Relaxed structures: CaAl2Si2

The amount of Ga in CaAl2Si2 was varied, by putting it in place of one Si atom in cells of 30, 15 and 10 atoms. In each cell the atoms and the lattice relaxed.

Ga substituting for Si in CaAl2Si2 (P-3m1), 8.33% Ga, relaxed in PBEsol (GPAW) (doubtful):
{"group": "P31m", "cell": {"a": 7.158, "c": 14.071}, "sites": [["Al", "1a", 0, 0, 0.3164], ["Al", "1a", 0, 0, 0.8132], ["Al", "2b", "1/3", "2/3", 0.3152], ["Al", "2b", "1/3", "2/3", 0.8147], ["Al", "3c", 0, 0.3331, 0.6851], ["Al", "3c", 0, 0.334, 0.1848], ["Ca", "3c", 0, 0.6645, 0.5], ["Ca", "3c", 0, 0.668, 0.0007], ["Ga", "1a", 0, 0, 0.6235], ["Si", "1a", 0, 0, 0.1318], ["Si", "2b", "1/3", "2/3", 0.1305], ["Si", "2b", "1/3", "2/3", 0.6315], ["Si", "3c", 0, 0.3332, 0.8706], ["Si", "3c", 0, 0.3335, 0.3692]]}

Ga substituting for Si in CaAl2Si2 (P-3m1), 16.7% Ga, relaxed in PBEsol (GPAW) (doubtful):
{"group": "P31m", "cell": {"a": 7.153, "c": 7.085}, "sites": [["Al", "1a", 0, 0, 0.627], ["Al", "2b", "1/3", "2/3", 0.6284], ["Al", "3c", 0, 0.6663, 0.3717], ["Ca", "3c", 0, 0.3345, 0.0012], ["Ga", "1a", 0, 0, 0.2499], ["Si", "2b", "1/3", "2/3", 0.2638], ["Si", "3c", 0, 0.667, 0.7399]]}

Ga substituting for Si in CaAl2Si2 (P-3m1), 25% Ga, relaxed in PBEsol (GPAW) (doubtful):
10
Lattice="4.12 0 0 -2.06 3.5681 0 0 0 14.3202" pbc="T T T"
Si 0 2.379 1.807
Al 2.06 1.189 2.667
Al 0 2.379 4.376
Ga 2.06 1.189 5.365
Ca 0 0 7.24
Si 0 2.379 9.083
Al 2.06 1.189 9.84
Al 0 2.379 11.677
Si 2.06 1.189 12.438
Ca 0 0 14.268
